Relaxed structures: MgZn3O4

In MgZn3O4, every Mg atom was replaced by Ca, Cu or Cd. Each began in the structure of MgZn3O4, and the atoms and the lattice relaxed within its symmetry.

CdZn3O4 (Amm2), held on the lattice of MgZn3O4, relaxed in PBE (VASP):
{"group": "Amm2", "cell": {"a": 3.278, "b": 6.538, "c": 9.209}, "sites": [["Cd", "2a", 0, 0, 0.9971], ["O", "2b", 0.5, 0, 0.1436], ["O", "2b", 0.5, 0, 0.6231], ["O", "4d", 0, 0.2317, 0.3646], ["Zn", "2a", 0, 0, 0.4995], ["Zn", "4e", 0.5, 0.246, 0.7494]]}
